Relaxed structures from a DFT study of interstitial N in CaF2 (Fm-3m)

They can include metastable forms and reference structures, such as a clean host or a free molecule. Learned potentials proposed many of the starting structures, and made any amorphous part.

A periodic cell (Ca20F40N, charge +2, net moment 1 μB), relaxed in DD-RSH-CAM:
61
Lattice="-2.7192 5.4383 8.1575 8.1575 5.4383 2.7192 -8.1575 5.4383 -2.7192" pbc="T T T"
F -4.119 4.102 -1.36
F -4.317 6.825 -1.33
Ca -2.836 2.795 -0.109
Ca -0.008 5.43 0.019
Ca -2.783 8.105 0.013
Ca -5.38 5.366 0.1
N 0.019 2.114 0.616
F -0.995 1.507 1.206
F 1.032 1.527 1.225
F -6.799 6.875 1.219
F -4.058 4.051 1.345
F 1.365 6.817 1.331
F -1.381 9.631 1.299
F 1.348 9.649 1.311
F -4.082 6.755 1.406
F -1.356 6.826 1.383
F -4.087 9.47 1.381
F -1.356 4.03 1.476
F 1.406 4.038 1.479
Ca 2.791 5.473 2.723
Ca 0.023 8.165 2.725
Ca -2.706 5.474 2.766
Ca -5.411 8.144 2.767
Ca -2.811 10.733 2.807
Ca 0.018 3.057 3.09
F -1.367 12.294 3.89
F -9.481 9.334 3.995
F -4.051 6.787 4.134
F 1.469 6.846 4.063
F 4.335 6.765 4.056
F -1.294 6.852 4.14
F -6.799 9.527 4.123
F -4.092 9.459 4.148
F -1.369 9.525 4.088
F 1.368 9.535 4.063
F -4.098 12.154 4.066
F -1.39 4.213 4.213
F 1.434 4.209 4.224
Ca 2.781 8.154 5.425
Ca -0.003 10.873 5.389
Ca -2.77 13.476 5.368
Ca 0.068 5.53 5.514
Ca -2.697 8.124 5.489
Ca -5.472 10.854 5.453
F 1.409 9.563 6.733
F -1.409 12.144 6.716
F 1.347 12.234 6.726
F 1.409 6.861 6.819
F -4.081 9.454 6.846
F -1.33 9.466 6.83
F 4.103 9.486 6.76
F -4.171 12.153 6.823
F -4.084 6.656 6.878
F -1.325 6.677 6.916
Ca -2.732 15.908 7.86
Ca 0.165 8.298 8.07
Ca 2.728 10.874 8.112
Ca 0.007 13.547 8.11
F 4.025 9.336 9.402
F 1.396 9.556 9.5
F 1.363 12.265 9.47

A periodic cell (Ca20F40N, charge +1, net moment 2 μB), relaxed in DD-RSH-CAM:
61
Lattice="-2.7192 5.4383 8.1575 8.1575 5.4383 2.7192 -8.1575 5.4383 -2.7192" pbc="T T T"
F -6.787 6.726 -1.27
F -4.079 6.815 -1.334
Ca -2.927 2.848 -0.12
Ca -0.015 5.447 0.014
Ca -5.461 5.454 0.035
Ca -2.724 8.151 0.004
N -0.277 2.44 0.291
F -1.046 1.686 1.059
F -4.126 4.079 1.344
F 1.353 6.761 1.341
F 1.353 9.439 1.328
F -1.417 4.139 1.427
F 4.105 4.089 1.374
F -6.794 6.826 1.44
F -4.072 6.786 1.385
F 4.047 6.824 1.353
F -1.356 6.879 1.374
F -4.063 9.486 1.395
F -1.349 9.713 1.36
F 1.4 4.08 1.452
Ca 2.781 5.451 2.729
Ca 0.024 8.155 2.737
Ca -2.714 5.458 2.75
Ca -5.412 8.125 2.785
Ca -2.802 10.756 2.822
Ca 0.146 2.848 2.94
F -1.351 12.229 3.873
F -9.463 9.411 4.017
F -1.311 4.091 4.121
F -4.057 6.772 4.11
F -1.316 6.795 4.1
F 1.455 6.817 4.07
F 4.298 6.792 4.077
F -6.785 9.496 4.098
F -4.088 9.468 4.138
F -1.382 9.483 4.115
F 1.344 9.527 4.078
F -4.095 12.193 4.077
F 1.448 4.138 4.162
Ca 0.002 10.826 5.447
Ca -5.469 10.889 5.447
Ca -2.719 13.535 5.381
Ca 0.057 5.457 5.457
Ca -2.719 8.107 5.473
Ca 2.733 8.161 5.452
F -1.37 12.177 6.719
F -4.136 6.686 6.796
F -1.333 6.706 6.813
F 1.366 6.805 6.809
F -4.157 9.51 6.801
F -1.381 9.469 6.846
F 1.355 9.484 6.8
F 4.099 9.489 6.782
F -6.891 9.57 6.76
F -4.077 12.204 6.803
F 1.365 12.186 6.817
Ca -2.596 16.082 8.028
Ca 2.719 10.83 8.149
Ca -0.004 13.534 8.115
Ca 0.019 8.144 8.191
F 4.122 9.425 9.491

A periodic cell (Ca20F40N, net moment 1 μB), relaxed in DD-RSH-CAM:
61
Lattice="-2.7192 5.4383 8.1575 8.1575 5.4383 2.7192 -8.1575 5.4383 -2.7192" pbc="T T T"
F -4.098 4.025 -1.359
N -6.758 7 -1.311
F -5.911 7.723 -0.474
Ca -2.735 2.683 -0.025
Ca -2.768 8.122 -0.048
Ca -5.383 5.342 0.053
F 1.27 4.232 1.27
F -4.099 6.752 1.348
F -1.4 6.79 1.329
F 1.326 6.889 1.328
F -4.134 9.484 1.307
F -1.402 9.495 1.304
F 1.331 9.625 1.338
F -4.085 4.034 1.356
F -1.419 4.065 1.361
F 4.046 6.773 1.351
F -6.881 6.72 1.477
Ca -2.746 5.442 2.709
Ca 2.664 5.423 2.667
Ca -5.493 8.13 2.686
Ca -0.031 8.164 2.682
Ca -2.759 10.85 2.669
Ca -0.132 2.771 2.797
F -4.108 6.788 4.049
F -1.385 6.809 4.046
F 1.326 6.778 4.036
F 4.044 6.766 4.047
F 6.75 6.771 4.037
F -4.101 9.486 4.029
F -1.386 9.522 4.03
F 1.352 9.467 4.039
F -4.112 12.208 4.042
F -1.433 4.108 4.1
F 1.285 4.082 4.083
F -9.562 9.504 4.066
F -6.83 9.52 4.063
F -1.437 12.241 4.053
Ca -0.036 5.446 5.423
Ca -2.744 8.147 5.401
Ca 2.707 8.123 5.396
Ca -5.435 10.834 5.394
Ca -0.05 10.864 5.425
Ca -2.767 13.582 5.422
F 1.341 6.8 6.734
F -1.376 9.495 6.739
F 1.366 9.536 6.72
F -6.682 12.139 6.718
F -4.109 6.78 6.759
F -1.402 6.785 6.753
F -4.094 9.496 6.772
F 4.047 9.499 6.772
F -4.069 12.233 6.757
F -1.379 12.23 6.768
F 1.331 12.246 6.829
Ca 0.072 8.205 8.03
Ca -2.763 10.9 8.119
Ca 2.691 10.884 8.118
Ca -0.028 13.6 8.138
F 1.352 9.514 9.442
F 4.043 9.507 9.487
Ca 5.366 10.837 10.807

A periodic cell (Ca20F40N, charge -1, net moment 2 μB), relaxed in DD-RSH-CAM:
61
Lattice="-2.7192 5.4383 8.1575 8.1575 5.4383 2.7192 -8.1575 5.4383 -2.7192" pbc="T T T"
F -6.797 6.806 -1.384
Ca -5.407 5.386 -0.051
Ca -0.03 0.051 0.045
Ca -2.719 2.718 -0.003
Ca -0.028 5.387 0.043
Ca -2.719 8.157 -0.003
F -6.684 6.638 1.237
F 1.36 4.07 1.337
F -4.059 6.799 1.337
F -4.061 9.513 1.337
F -4.079 4.071 1.352
F -1.376 4.065 1.366
F -1.359 6.797 1.367
F 1.359 6.805 1.376
F -1.36 9.517 1.367
F 1.359 9.508 1.378
Ca -2.746 5.461 2.708
Ca 2.748 5.488 2.67
N -8.158 8.157 2.716
Ca -5.562 8.155 2.665
Ca 0.016 8.156 2.732
Ca -2.748 10.852 2.709
Ca 0.037 2.717 2.85
F -1.43 4.168 4.018
F 1.469 4.233 3.96
F -1.432 12.145 4.02
F -4.074 6.8 4.068
F -1.356 6.811 4.072
F 1.361 6.829 4.092
F 4.078 6.803 4.072
F 6.78 6.81 4.087
F -4.073 9.513 4.069
F -1.355 9.503 4.072
F 1.362 9.481 4.093
F -6.726 9.607 4.131
F -4.085 12.238 4.083
F -9.63 9.675 4.196
Ca -0.001 5.404 5.437
Ca -2.712 8.157 5.417
Ca -5.41 10.899 5.442
Ca 0.001 10.909 5.434
Ca 2.712 8.156 5.454
Ca -2.596 13.597 5.487
F -4.078 6.804 6.799
F -1.361 6.832 6.778
F 1.355 6.811 6.799
F -6.78 9.503 6.784
F -4.078 9.51 6.798
F -1.361 9.484 6.779
F 1.356 9.503 6.799
F 4.074 9.513 6.802
F -6.797 12.234 6.785
F -4.096 12.238 6.815
F -1.468 12.08 6.911
F 1.43 12.145 6.853
Ca -0.037 13.597 8.021
Ca -0.016 8.157 8.139
Ca 2.747 10.853 8.162
F 1.359 9.516 9.504
F 4.059 9.514 9.534
F 1.377 12.248 9.505

A periodic cell (Ca20F40N, charge -2, net moment 1 μB), relaxed in DD-RSH-CAM:
61
Lattice="-2.7192 5.4383 8.1575 8.1575 5.4383 2.7192 -8.1575 5.4383 -2.7192" pbc="T T T"
F -6.76 6.734 -1.371
Ca -2.845 2.643 -0.028
Ca -5.399 5.273 -0.043
Ca -2.719 8.161 -0.013
F 1.316 6.643 1.239
F 1.325 9.529 1.23
F -1.4 4.001 1.345
F 1.219 3.993 1.32
F -6.769 6.747 1.333
F -4.063 6.732 1.346
F -3.989 4.118 1.42
F -1.317 6.733 1.368
F -1.305 9.464 1.36
F -4.031 9.417 1.532
Ca 0.036 2.65 2.681
Ca -2.669 5.41 2.713
Ca 2.776 5.407 2.669
Ca -5.417 8.073 2.709
Ca 0.179 8.081 2.677
F 2.766 8.095 2.706
Ca -2.655 10.768 2.735
F -9.412 9.422 4.048
F -6.736 9.447 4.049
F -1.312 4.013 4.06
F 1.393 3.991 4.056
F 1.29 6.649 4.136
F 4.208 6.629 4.141
F -4.038 6.734 4.056
F -1.335 6.732 4.077
F 6.84 6.736 4.063
F -1.336 9.427 4.078
F -4.035 9.453 4.141
F 1.278 9.567 4.051
F -4.02 12.174 4.059
F -1.318 12.168 4.06
Ca 2.745 8.088 5.229
Ca -2.694 8.081 5.438
Ca 0.021 10.833 5.434
Ca -10.85 10.855 5.404
Ca -5.393 10.861 5.399
Ca -2.668 13.529 5.421
Ca 0.037 5.342 5.455
F 1.415 9.429 6.602
F -6.681 9.536 6.681
F -4.03 6.746 6.787
F -1.327 6.721 6.768
F 1.415 6.73 6.771
F -4.053 9.442 6.797
F 4.148 9.421 6.764
F -1.338 9.462 6.769
F -6.773 12.137 6.791
F -4.049 12.178 6.772
F -1.348 12.165 6.766
F 1.367 12.168 6.758
Ca 2.749 10.691 8.125
Ca -2.748 10.783 8.129
Ca 0.074 8.16 8.165
Ca 0.048 13.513 8.27
F 1.503 12.13 9.382
N 1.387 9.468 9.514
F 4.282 9.457 9.493

A periodic cell (Ca20F40N, charge -3), relaxed in DD-RSH-CAM:
61
Lattice="-2.7192 5.4383 8.1575 8.1575 5.4383 2.7192 -8.1575 5.4383 -2.7192" pbc="T T T"
N -6.924 6.679 -1.486
Ca -5.591 5.618 -0.155
Ca 0 0.016 0.013
Ca -2.808 2.717 -0.018
Ca -2.91 8.192 -0.012
F -5.309 8.292 0.13
F -1.373 6.803 1.248
F -1.411 4.092 1.291
F 1.273 4.213 1.274
F 1.34 6.727 1.336
F 1.337 9.271 1.312
F -1.398 9.494 1.348
F -4.108 4.017 1.365
F -3.985 6.703 1.437
F 4.038 6.807 1.355
F -6.868 6.73 1.535
F -3.972 9.666 1.493
Ca -5.448 8.164 2.509
Ca 0.176 2.58 2.56
Ca -0.027 8.134 2.642
Ca 2.682 5.269 2.699
Ca -2.724 5.372 2.67
Ca -2.7 10.924 2.739
F -1.424 6.797 3.92
F -4.112 6.797 4.046
F 1.257 6.802 4.047
F 3.901 6.798 4.04
F -9.52 9.465 4.032
F -6.8 9.482 4.046
F 1.283 9.487 4.038
F -4.111 12.25 4.03
F -1.454 4.092 4.08
F 1.234 4.17 4.147
F 6.506 6.828 4.065
F -4.101 9.517 4.075
F -1.403 9.5 4.062
F -1.395 12.213 4.111
Ca -0.068 5.435 5.412
Ca -2.773 8.14 5.394
Ca 2.633 8.155 5.377
Ca -0.027 10.829 5.447
Ca -5.469 10.852 5.38
Ca -2.737 13.598 5.418
F -1.435 6.78 6.508
F -4.158 6.804 6.74
F 1.332 6.758 6.741
F -6.816 9.509 6.744
F -1.432 9.512 6.74
F 1.356 9.527 6.718
F -6.613 12.197 6.718
F -4.018 12.186 6.701
F -4.133 9.497 6.753
F 4.04 9.505 6.762
F -1.358 12.217 6.785
F 1.342 12.225 6.835
Ca -2.763 10.87 8.11
Ca 2.704 10.882 8.102
Ca -0.012 13.571 8.146
Ca -0.159 8.018 8.332
F 4.03 9.453 9.449
F 1.419 9.634 9.401

A periodic cell (Ca20F40N, charge -1), relaxed in DD-RSH-CAM:
61
Lattice="-2.7192 5.4383 8.1575 8.1575 5.4383 2.7192 -8.1575 5.4383 -2.7192" pbc="T T T"
N -6.811 6.81 -1.367
F -5.911 7.703 -0.468
Ca 0.018 0.043 0.019
Ca -2.765 2.711 -0.02
Ca -5.478 5.445 -0.032
Ca -2.757 8.146 -0.05
F -1.418 4.081 1.322
F 1.276 4.267 1.278
F -1.392 6.798 1.308
F 1.329 6.835 1.326
F 1.322 9.441 1.324
F -4.113 9.499 1.326
F -1.394 9.518 1.334
F -4.111 4.047 1.353
F -4.077 6.768 1.363
F 4.051 6.79 1.37
F -6.883 6.738 1.549
Ca -0.017 2.707 2.685
Ca -2.748 5.426 2.683
Ca 2.663 5.409 2.676
Ca -5.486 8.127 2.671
Ca -0.029 8.155 2.673
Ca -2.759 10.87 2.68
F -1.399 6.795 4.002
F 1.306 6.789 4.037
F 6.66 6.789 4.044
F -4.103 9.496 4.032
F -1.398 9.508 4.045
F -4.114 12.23 4.043
F -1.41 4.087 4.061
F 1.308 4.097 4.083
F -4.105 6.782 4.057
F 3.997 6.775 4.061
F -9.528 9.516 4.056
F -6.818 9.504 4.051
F 1.318 9.483 4.053
F -1.421 12.226 4.054
Ca -0.034 5.436 5.404
Ca -2.747 8.145 5.4
Ca 2.672 8.145 5.404
Ca -0.044 10.849 5.439
Ca -5.447 10.854 5.386
Ca -2.733 13.601 5.415
F -1.399 6.785 6.663
F 1.33 6.782 6.737
F -1.405 9.505 6.749
F -6.61 12.188 6.709
F -4.025 12.247 6.748
F -4.105 6.809 6.774
F -6.821 9.493 6.772
F -4.112 9.514 6.755
F 1.343 9.515 6.761
F 4.046 9.506 6.779
F -1.358 12.238 6.766
F 1.346 12.229 6.865
Ca -2.756 10.896 8.113
Ca 2.701 10.875 8.149
Ca -0.023 13.591 8.147
Ca -0.032 8.143 8.15
F 1.369 9.543 9.474
F 4.077 9.529 9.499

A periodic cell (Ca20F40N, net moment 1 μB), relaxed in HSE06:
61
Lattice="-2.7192 5.4383 8.1575 8.1575 5.4383 2.7192 -8.1575 5.4383 -2.7192" pbc="T T T"
F -6.838 6.79 -1.364
Ca -2.728 2.703 -0.018
Ca -5.457 5.404 -0.03
Ca -2.724 8.109 -0.038
F -4.081 4.048 1.341
F 1.366 4.045 1.32
F -1.361 4.062 1.331
F 1.358 6.736 1.338
F -6.804 6.779 1.344
F -4.076 6.759 1.321
F -1.363 6.779 1.317
F -4.092 9.481 1.322
F -1.413 9.517 1.326
F 4.093 6.715 1.371
F 1.272 9.448 1.482
Ca -0.002 2.71 2.711
Ca -2.727 5.414 2.682
Ca 2.723 5.389 2.691
Ca -5.427 8.109 2.676
Ca -0.04 8.132 2.7
Ca -2.741 10.848 2.703
Ca 8.068 5.499 2.773
F -1.375 4.046 4.039
F 1.352 4.077 4.019
F -4.08 6.759 4.05
F -1.374 6.776 4.018
F 1.38 6.813 4.009
F -6.685 9.409 3.98
F -4.047 9.492 4.036
F -4.091 12.205 4.047
F 4.07 6.769 4.062
F 6.761 6.806 4.085
F -1.361 9.5 4.051
F 1.355 9.502 4.105
N -9.344 9.576 4.129
F -1.367 12.205 4.052
F -8.584 10.427 4.984
Ca 0.033 5.503 5.314
Ca 2.717 8.15 5.412
Ca -2.748 8.158 5.399
Ca -5.471 10.819 5.383
Ca -0.001 10.855 5.421
Ca -2.745 13.522 5.373
F 1.366 6.789 6.723
F -1.439 6.924 6.718
F -6.823 12.186 6.739
F -4.103 12.207 6.746
F -4.116 6.775 6.793
F -6.802 9.443 6.793
F -4.096 9.498 6.767
F 1.354 9.483 6.792
F 4.081 9.478 6.771
F -1.37 9.552 6.763
F -1.369 12.228 6.756
F 1.361 12.167 6.796
Ca -0.025 8.127 8.108
Ca 2.736 10.831 8.132
Ca -2.726 10.861 8.12
Ca 0.037 13.467 8.215
F 1.384 9.464 9.487
F 4.167 9.49 9.491

A periodic cell (Ca20F40N, charge +1, net moment 2 μB), relaxed in DD-RSH-CAM:
61
Lattice="-2.7192 5.4383 8.1575 8.1575 5.4383 2.7192 -8.1575 5.4383 -2.7192" pbc="T T T"
F -4.053 3.987 -1.316
F -6.497 7.125 -1.046
N -5.729 7.878 -0.277
Ca -2.662 2.659 0
Ca -0.031 5.458 0.005
Ca -2.753 8.107 0
Ca -5.309 5.206 0.123
F 1.292 4.139 1.302
F -4.127 9.469 1.339
F -1.396 9.483 1.337
F -4.017 3.972 1.414
F -1.402 4.091 1.408
F -6.888 6.726 1.37
F -4.093 6.706 1.386
F -1.38 6.795 1.404
F 4.074 6.765 1.361
F 1.345 6.879 1.364
F 1.359 9.713 1.37
Ca 2.706 5.447 2.704
Ca -5.472 8.144 2.738
Ca -0.018 8.155 2.743
Ca -2.727 10.826 2.721
Ca -2.738 5.457 2.776
Ca -0.221 2.848 2.865
F 1.267 4.08 4.119
F 4.157 6.739 4.068
F -4.09 6.805 4.086
F 1.378 6.761 4.073
F 7.004 6.791 4.087
F 1.391 9.439 4.072
F -9.553 9.486 4.094
F -6.812 9.527 4.105
F -4.081 9.484 4.074
F -1.359 9.527 4.063
F -4.098 12.186 4.084
F -1.44 12.264 4.083
F -1.442 4.137 4.168
F -1.351 6.817 4.174
Ca 2.762 8.096 5.434
Ca -5.43 10.83 5.438
Ca -0.035 10.892 5.415
Ca -0.01 5.451 5.5
Ca -2.732 8.161 5.452
Ca -2.785 13.563 5.464
F 1.398 9.57 6.704
F -6.796 12.124 6.741
F -4.077 6.754 6.782
F 1.366 6.824 6.766
F -4.063 9.489 6.819
F -1.344 9.518 6.75
F 4.059 9.496 6.811
F -4.11 12.21 6.819
F -1.385 12.224 6.804
F 1.334 12.253 6.797
F -1.357 6.792 7.017
Ca 0.12 8.287 7.95
Ca 2.71 10.889 8.127
Ca -2.822 16.195 8.074
Ca -0.004 13.589 8.153
F 1.357 9.51 9.439
F 4.019 9.468 9.508

A periodic cell (Ca20F40N, charge -2, atomic moments summing to 0.7 μB), relaxed in r2SCAN:
61
Lattice="-2.7192 5.4383 8.1575 8.1575 5.4383 2.7192 -8.1575 5.4383 -2.7192" pbc="T T T"
F -3.996 4.107 -1.33
N -6.76 6.8 -1.345
Ca 0.02 0.058 0.047
Ca -2.655 2.628 0.041
Ca -5.437 5.489 -0.004
Ca 0.043 5.472 0.042
Ca -2.656 8.306 0.011
F -4.023 4.086 1.391
F -1.309 4.117 1.369
F 1.419 4.25 1.411
F -4.012 6.821 1.385
F -1.321 6.825 1.354
F 1.42 6.806 1.392
F 1.441 9.406 1.401
F -4.083 9.436 1.494
F -1.204 9.458 1.47
F -6.735 6.813 1.553
Ca -2.64 10.906 2.604
Ca 0.187 2.745 2.737
Ca -2.674 5.447 2.706
F 5.486 5.456 2.749
Ca 2.922 5.447 2.76
Ca -5.383 8.134 2.81
Ca 0.098 8.139 2.751
F -1.303 6.806 4.026
F -1.293 4.104 4.092
F 1.456 4.11 4.143
F -4.013 6.796 4.113
F 1.431 6.805 4.113
F -6.73 9.542 4.115
F -1.288 9.545 4.099
F 1.403 9.526 4.129
F -9.433 9.55 4.082
F -4.011 9.561 4.114
F -1.283 12.228 4.118
F -4.012 12.259 4.114
F 4.045 6.903 4.212
F 6.898 6.932 4.212
Ca 0.071 5.456 5.44
Ca -2.64 8.214 5.416
Ca -2.618 13.59 5.421
Ca 2.752 8.219 5.513
Ca -5.37 10.909 5.492
Ca 0.062 10.89 5.488
F -1.282 6.829 6.628
F -3.936 6.923 6.743
F 1.425 6.809 6.828
F -4.02 9.552 6.827
F -1.324 9.562 6.821
F 1.417 9.56 6.842
F 4.137 9.551 6.828
F -6.684 12.255 6.83
F -3.996 12.262 6.816
F -1.288 12.264 6.828
F 1.419 12.243 6.906
Ca -0.058 8.119 8.192
Ca 0.035 13.653 8.179
Ca 2.777 10.893 8.355
F 4.239 9.447 9.447
F 1.324 9.442 9.458
F 1.321 12.357 9.495
